Relaxed structures: WSiC2

Films of WSiC2 with (11-20) faces were cut to different thicknesses. Each has the bulk's composition, and bare surfaces. Indices refer to the conventional cell of the ordered crystal (P3m1). The in-plane lattice was held at the bulk's, and all atoms relaxed.

The (11-20) surface of WSiC2 (P3m1), 4.6 Å film, relaxed in PBEsol (GPAW):
12
Lattice="5.5845 0 0 0 5.351 0 0 0 16.0897" pbc="T T F"
C 4.756 0.891 6.421
C 2.079 4.561 6.529
Si 2.956 0.794 6.687
W 0.163 4.559 6.782
W 0.025 1.673 8.045
C 2.116 1.835 8.045
C 4.587 3.383 8.045
Si 2.681 3.604 8.045
W 0.163 4.559 9.308
Si 2.956 0.794 9.402
C 2.079 4.561 9.561
C 4.756 0.891 9.669

The (11-20) surface of WSiC2 (P3m1), 6.2 Å film, relaxed in PBEsol (GPAW):
16
Lattice="5.5845 0 0 0 5.351 0 0 0 17.6345" pbc="T T F"
C 4.753 0.944 6.363
C 2.072 4.598 6.553
Si 2.992 0.796 6.707
W 0.14 4.644 6.737
C 4.649 3.433 7.942
C 2.158 1.804 8.024
Si 2.72 3.59 7.987
W 0.061 1.595 8.105
W 0.061 4.27 9.53
Si 2.72 0.914 9.648
C 2.158 4.48 9.611
C 4.649 0.757 9.692
W 0.14 1.969 10.897
Si 2.992 3.472 10.927
C 2.072 1.922 11.082
C 4.753 3.619 11.272

The (11-20) surface of WSiC2 (P3m1), 7.7 Å film, relaxed in PBEsol (GPAW):
20
Lattice="5.5845 0 0 0 5.351 0 0 0 19.1794" pbc="T T F"
C 4.791 0.921 6.405
C 2.076 4.575 6.575
Si 3.003 0.774 6.707
W 0.15 4.593 6.796
W 0.063 1.708 8.045
C 2.155 1.805 8.003
Si 2.734 3.578 8.024
C 4.648 3.452 8.057
Si 2.697 0.897 9.59
C 4.642 0.897 9.59
C 2.197 4.444 9.59
W 0.09 4.461 9.59
W 0.063 1.708 11.134
C 4.648 3.452 11.122
C 2.155 1.805 11.176
Si 2.734 3.578 11.156
W 0.15 4.593 12.384
Si 3.003 0.774 12.473
C 2.076 4.575 12.604
C 4.791 0.921 12.775

The (11-20) surface of WSiC2 (P3m1), 9.3 Å film, relaxed in PBEsol (GPAW):
24
Lattice="5.5845 0 0 0 5.351 0 0 0 20.7242" pbc="T T F"
C 4.772 0.955 6.389
C 2.08 4.57 6.578
Si 2.993 0.779 6.699
W 0.145 4.632 6.746
C 2.158 1.801 8.006
C 4.684 3.472 8.003
Si 2.747 3.574 8.017
W 0.067 1.683 8.062
Si 2.736 0.888 9.591
C 4.669 0.871 9.631
W 0.085 4.436 9.563
C 2.182 4.447 9.59
C 2.182 1.771 11.135
C 4.669 3.546 11.093
Si 2.736 3.563 11.133
W 0.085 1.76 11.161
C 4.684 0.796 12.721
Si 2.747 0.898 12.707
W 0.067 4.359 12.663
C 2.158 4.476 12.718
W 0.145 1.956 13.978
Si 2.993 3.454 14.025
C 2.08 1.894 14.146
C 4.772 3.63 14.336
